Relaxed structures from a DFT study of La on B's site in BP (F-43m)

They can include metastable forms and reference structures, such as a clean host or a free molecule. Learned potentials proposed many of the starting structures, and made any amorphous part.

A periodic cell (B26LaP27, charge +2), relaxed in HSE06:
54
Lattice="-6.8043 0 6.8043 0 6.8043 6.8043 -6.8043 6.8043 0" pbc="T T T"
La -6.803 6.804 0.786
P -3.401 3.405 3.327
P -5.697 5.701 3.352
P -7.91 7.913 3.351
B -2.258 2.266 4.45
B -9.076 4.532 4.547
B -4.544 4.544 4.45
B -6.803 6.807 4.521
P -5.674 3.445 5.601
P -7.934 5.675 5.644
P -3.449 5.678 5.597
P -10.158 7.936 5.597
P -5.673 7.939 5.644
P -7.933 10.169 5.601
B -4.479 2.32 6.617
B -2.321 4.492 6.616
B -6.791 4.548 6.778
B -9.061 6.817 6.777
B -4.545 6.797 6.777
B -6.816 9.066 6.777
P -7.924 3.408 7.883
P -10.203 5.687 7.883
P -5.675 5.68 7.914
P -7.931 7.934 7.914
P -3.404 7.928 7.884
P -5.683 10.205 7.882
P -10.206 10.208 8.08
P -11.904 8.511 8.249
P -8.506 11.908 8.248
B -9.069 4.541 9.026
B -4.538 9.073 9.026
B -6.766 2.351 9.078
B -4.587 4.589 9.125
B -11.265 6.843 9.077
B -6.803 6.807 9.052
B -2.341 6.772 9.076
B -9.02 9.024 9.125
B -6.84 11.262 9.078
P -7.944 5.667 10.159
P -5.663 7.947 10.159
P -10.166 7.924 10.252
P -7.917 10.165 10.256
P -12.494 10.253 10.256
P -10.244 12.493 10.25
B -6.833 4.552 11.316
B -9.068 6.775 11.307
B -4.537 6.839 11.305
B -6.774 9.062 11.316
B -11.334 9.082 11.351
P -7.997 7.985 12.319
P -12.412 12.432 12.317
P -10.206 10.209 12.484
B -9.058 9.061 13.563
B -11.353 11.358 13.564

A periodic cell (B26LaP27, charge +1, net moment 1 μB), relaxed in HSE06:
54
Lattice="-6.8043 0 6.8043 0 6.8043 6.8043 -6.8043 6.8043 0" pbc="T T T"
La -6.801 6.815 0.793
P -3.401 3.405 3.341
P -5.685 5.689 3.37
P -7.921 7.925 3.372
B -2.265 2.273 4.48
B -4.537 4.537 4.479
B -6.803 6.807 4.527
P -5.682 3.421 5.607
P -7.939 5.671 5.643
P -3.423 5.684 5.604
P -10.183 7.93 5.605
P -5.667 7.943 5.643
P -7.924 10.193 5.608
B -4.503 2.301 6.65
B -2.3 4.509 6.651
B -6.794 4.542 6.774
B -9.068 6.815 6.775
B -4.538 6.798 6.775
B -6.812 9.072 6.775
P -7.926 3.403 7.884
P -10.207 5.684 7.885
P -5.672 5.676 7.905
P -7.934 7.937 7.904
P -3.399 7.929 7.885
P -5.679 10.21 7.884
P -10.206 10.209 7.955
P -11.902 8.514 8.32
P -8.51 11.902 8.322
B -9.071 4.539 9.028
B -6.803 6.807 9.042
B -4.535 9.075 9.028
B -6.79 2.344 9.097
B -4.564 4.566 9.079
B -11.272 6.819 9.095
B -2.335 6.794 9.097
B -9.043 9.047 9.079
B -6.816 11.27 9.096
P -7.941 5.669 10.156
P -10.163 7.929 10.227
P -5.665 7.944 10.155
P -7.924 10.163 10.23
P -12.487 10.255 10.231
P -10.248 12.488 10.228
B -6.817 4.548 11.306
B -9.071 6.79 11.298
B -4.535 6.824 11.299
B -11.335 9.081 11.338
B -6.788 9.067 11.305
B -9.075 11.337 11.338
P -7.991 7.98 12.318
P -12.42 12.438 12.321
P -10.205 10.209 12.469
B -9.06 9.063 13.556
B -11.35 11.355 13.556

A periodic cell (B26LaP27), relaxed in HSE06:
54
Lattice="-6.8043 0 6.8043 0 6.8043 6.8043 -6.8043 6.8043 0" pbc="T T T"
La -6.809 6.818 0.787
P -3.401 3.404 3.352
P -5.675 5.678 3.382
P -7.932 7.936 3.384
B -2.271 2.277 4.501
B -4.532 4.532 4.5
B -6.803 6.807 4.529
P -5.687 3.402 5.611
P -7.944 5.666 5.642
P -3.402 5.688 5.609
P -10.205 7.926 5.609
P -5.662 7.947 5.641
P -7.919 10.212 5.611
B -4.52 2.288 6.668
B -2.283 4.521 6.668
B -6.794 4.538 6.772
B -9.073 6.815 6.772
B -4.533 6.798 6.772
B -6.811 9.076 6.772
P -7.926 3.4 7.887
P -10.211 5.682 7.888
P -5.667 5.671 7.903
P -7.939 7.942 7.902
P -3.395 7.93 7.888
P -10.205 10.209 7.871
P -5.678 10.213 7.887
P -11.889 8.526 8.381
P -8.52 11.892 8.38
B -9.072 4.537 9.031
B -6.803 6.807 9.034
B -9.06 9.064 9.05
B -4.533 9.075 9.031
B -6.806 2.341 9.11
B -4.546 4.549 9.051
B -11.277 6.801 9.105
B -2.331 6.811 9.108
B -6.799 11.275 9.107
P -7.938 5.671 10.158
P -10.165 7.933 10.205
P -5.667 7.942 10.157
P -7.927 10.165 10.207
P -12.482 10.254 10.21
P -10.247 12.485 10.207
B -6.802 4.54 11.299
B -9.077 6.806 11.29
B -4.531 6.807 11.294
B -11.333 9.082 11.331
B -6.803 9.075 11.296
B -9.077 11.335 11.33
P -7.993 7.986 12.312
P -12.421 12.434 12.321
P -10.204 10.208 12.463
B -9.062 9.066 13.554
B -11.346 11.35 13.554

A periodic cell (B26LaP27, charge -2), relaxed in HSE06:
54
Lattice="-6.8043 0 6.8043 0 6.8043 6.8043 -6.8043 6.8043 0" pbc="T T T"
La -6.254 6.207 0.233
B -2.331 0.081 2.334
B -0.065 2.353 2.333
P -3.419 3.422 3.371
P -5.704 5.712 3.369
P -7.967 7.984 3.403
B -4.486 0.069 4.533
B -9.057 4.538 4.531
B -0.064 4.488 4.522
B -4.56 4.563 4.51
B -6.829 6.834 4.532
B -2.3 2.303 4.56
P -5.696 3.421 5.641
P -3.415 5.698 5.638
P -5.686 7.952 5.65
P -7.949 5.693 5.653
P -10.223 7.959 5.678
P -7.946 10.224 5.671
B -4.521 2.341 6.782
B -2.328 4.519 6.773
B -6.816 4.561 6.801
B -9.077 6.83 6.805
B -4.551 6.821 6.801
B -6.827 9.072 6.803
P -7.958 3.417 7.915
P -10.209 5.694 7.878
P -5.682 5.687 7.927
P -7.944 7.946 7.924
P -3.405 7.962 7.917
P -10.229 10.234 7.895
P -5.69 10.195 7.88
P -12.28 8.307 8.188
P -8.333 12.219 8.245
B -9.093 4.556 9.054
B -4.55 4.562 9.073
B -11.315 6.847 9.088
B -6.811 6.815 9.084
B -9.081 9.087 9.054
B -4.549 9.09 9.057
B -6.832 11.296 9.103
P -7.946 5.679 10.194
P -10.197 7.929 10.187
P -5.675 7.946 10.198
P -12.522 10.223 10.207
P -7.921 10.19 10.201
P -10.21 12.531 10.212
B -9.08 6.831 11.319
B -11.338 9.065 11.33
B -6.826 9.072 11.332
P -11.942 11.951 11.868
P -7.934 7.923 12.41
P -10.135 10.142 12.448
B -9.03 9.037 13.589
B -11.217 11.216 13.574

A periodic cell (B26LaP27, charge +2), relaxed in DD-RSH-CAM:
54
Lattice="-6.8043 0 6.8043 0 6.8043 6.8043 -6.8043 6.8043 0" pbc="T T T"
La -6.803 6.804 0.786
P -3.401 3.405 3.328
P -5.697 5.701 3.353
P -7.91 7.913 3.352
B -2.258 2.266 4.452
B -9.077 4.531 4.548
B -4.545 4.544 4.452
B -6.803 6.807 4.522
P -5.675 3.445 5.602
P -7.934 5.674 5.644
P -3.449 5.679 5.597
P -10.157 7.935 5.597
P -5.672 7.94 5.644
P -7.932 10.169 5.601
B -4.481 2.318 6.615
B -2.319 4.494 6.615
B -6.792 4.548 6.778
B -9.061 6.816 6.777
B -4.545 6.798 6.778
B -6.815 9.066 6.778
P -7.924 3.408 7.883
P -10.203 5.687 7.884
P -5.675 5.68 7.913
P -7.931 7.934 7.913
P -3.404 7.928 7.884
P -5.683 10.206 7.882
P -10.206 10.208 8.078
P -11.901 8.515 8.253
P -8.508 11.905 8.252
B -9.07 4.541 9.026
B -4.537 9.073 9.027
B -6.769 2.35 9.078
B -4.587 4.59 9.125
B -11.266 6.841 9.077
B -6.803 6.807 9.051
B -2.34 6.774 9.076
B -9.019 9.024 9.125
B -6.838 11.264 9.078
P -7.944 5.667 10.158
P -5.663 7.947 10.158
P -10.243 12.493 10.249
P -10.166 7.924 10.251
P -7.918 10.166 10.255
P -12.494 10.253 10.255
B -6.834 4.552 11.315
B -9.068 6.775 11.306
B -4.537 6.839 11.304
B -6.773 9.061 11.315
B -11.334 9.083 11.352
P -7.999 7.986 12.317
P -12.411 12.431 12.314
P -10.206 10.209 12.484
B -9.058 9.06 13.564
B -11.353 11.358 13.564

A periodic cell (B26LaP27, charge +1, net moment 1 μB), relaxed in DD-RSH-CAM:
54
Lattice="-6.8043 0 6.8043 0 6.8043 6.8043 -6.8043 6.8043 0" pbc="T T T"
La -6.804 6.811 0.79
P -3.401 3.405 3.344
P -5.681 5.684 3.376
P -7.925 7.93 3.377
B -2.267 2.274 4.486
B -4.535 4.535 4.486
B -6.803 6.807 4.526
P -5.682 3.416 5.607
P -7.94 5.669 5.641
P -3.417 5.684 5.604
P -10.189 7.929 5.604
P -5.666 7.944 5.641
P -7.925 10.198 5.607
B -4.508 2.296 6.649
B -2.295 4.513 6.649
B -6.793 4.542 6.772
B -9.068 6.817 6.772
B -4.537 6.797 6.772
B -6.814 9.072 6.772
P -7.925 3.405 7.885
P -10.206 5.685 7.886
P -5.67 5.675 7.906
P -7.936 7.939 7.906
P -3.4 7.928 7.886
P -5.681 10.209 7.885
P -10.205 10.209 7.961
P -11.913 8.503 8.312
P -8.498 11.914 8.313
B -9.072 4.538 9.03
B -6.803 6.807 9.041
B -4.534 9.075 9.03
B -6.794 2.344 9.1
B -4.563 4.566 9.082
B -11.273 6.814 9.098
B -2.334 6.799 9.099
B -9.043 9.048 9.082
B -6.812 11.271 9.099
P -7.941 5.67 10.157
P -10.166 7.93 10.224
P -5.665 7.944 10.157
P -7.924 10.166 10.227
P -12.486 10.253 10.228
P -10.245 12.488 10.225
B -6.816 4.546 11.303
B -9.073 6.793 11.295
B -4.534 6.82 11.296
B -11.333 9.083 11.338
B -6.79 9.069 11.302
B -9.078 11.335 11.338
P -7.995 7.986 12.314
P -12.417 12.433 12.318
P -10.205 10.209 12.471
B -9.061 9.064 13.559
B -11.349 11.354 13.559

A periodic cell (B26LaP27), relaxed in DD-RSH-CAM:
54
Lattice="-6.8043 0 6.8043 0 6.8043 6.8043 -6.8043 6.8043 0" pbc="T T T"
La -6.809 6.818 0.793
P -3.401 3.404 3.352
P -5.676 5.678 3.381
P -7.932 7.936 3.384
B -2.271 2.277 4.501
B -4.532 4.532 4.5
B -6.803 6.807 4.53
P -5.688 3.403 5.61
P -7.944 5.666 5.641
P -3.403 5.688 5.608
P -10.204 7.925 5.609
P -5.662 7.948 5.641
P -7.919 10.211 5.611
B -4.521 2.288 6.665
B -2.283 4.522 6.665
B -6.794 4.538 6.772
B -9.073 6.815 6.773
B -4.533 6.798 6.772
B -6.811 9.075 6.772
P -7.926 3.4 7.886
P -10.211 5.682 7.888
P -5.667 5.671 7.903
P -7.939 7.942 7.902
P -3.395 7.93 7.888
P -10.205 10.209 7.875
P -5.678 10.213 7.886
P -11.883 8.532 8.382
P -8.526 11.885 8.381
B -9.072 4.537 9.032
B -6.803 6.807 9.035
B -4.533 9.075 9.031
B -6.807 2.34 9.11
B -4.546 4.55 9.052
B -11.278 6.8 9.105
B -2.329 6.812 9.108
B -9.06 9.064 9.051
B -6.798 11.276 9.106
P -7.938 5.671 10.157
P -10.165 7.933 10.204
P -5.667 7.942 10.157
P -7.928 10.166 10.207
P -12.482 10.254 10.209
P -10.246 12.484 10.207
B -6.802 4.54 11.299
B -9.077 6.806 11.29
B -4.531 6.807 11.294
B -11.333 9.082 11.331
B -6.803 9.075 11.296
B -9.077 11.335 11.331
P -7.992 7.985 12.312
P -12.421 12.435 12.321
P -10.204 10.208 12.463
B -9.062 9.066 13.554
B -11.346 11.35 13.554

A periodic cell (B26LaP27, charge -2), relaxed in DD-RSH-CAM:
54
Lattice="-6.8043 0 6.8043 0 6.8043 6.8043 -6.8043 6.8043 0" pbc="T T T"
La -6.297 6.252 0.293
B -2.323 0.078 2.321
B -0.063 2.345 2.32
P -3.413 3.417 3.366
P -5.7 5.708 3.371
P -7.962 7.977 3.389
B -4.491 0.069 4.522
B -9.062 4.543 4.534
B -0.06 4.495 4.515
B -4.553 4.558 4.507
B -6.828 6.833 4.53
B -2.294 2.298 4.55
P -5.697 3.42 5.637
P -3.413 5.699 5.634
P -5.685 7.949 5.649
P -7.945 5.693 5.652
P -10.218 7.957 5.666
P -7.942 10.221 5.66
B -4.517 2.337 6.763
B -2.319 4.518 6.755
B -6.814 4.56 6.8
B -9.077 6.828 6.8
B -4.551 6.819 6.8
B -6.824 9.072 6.8
P -7.956 3.414 7.909
P -10.203 5.694 7.878
P -5.683 5.688 7.922
P -7.942 7.944 7.921
P -3.401 7.959 7.912
P -10.227 10.234 7.885
P -5.688 10.188 7.881
P -12.221 8.33 8.219
P -8.365 12.157 8.285
B -9.09 4.551 9.053
B -4.554 4.561 9.069
B -11.294 6.838 9.101
B -6.81 6.814 9.081
B -9.081 9.085 9.05
B -4.543 9.087 9.057
B -6.824 11.276 9.117
P -7.948 5.682 10.186
P -10.188 7.933 10.196
P -5.679 7.949 10.19
P -12.527 10.225 10.2
P -7.928 10.181 10.209
P -10.214 12.53 10.204
B -9.077 6.83 11.323
B -11.344 9.068 11.331
B -6.825 9.071 11.335
P -11.982 11.993 11.904
P -7.941 7.931 12.412
P -10.148 10.154 12.444
B -9.042 9.048 13.588
B -11.232 11.23 13.579
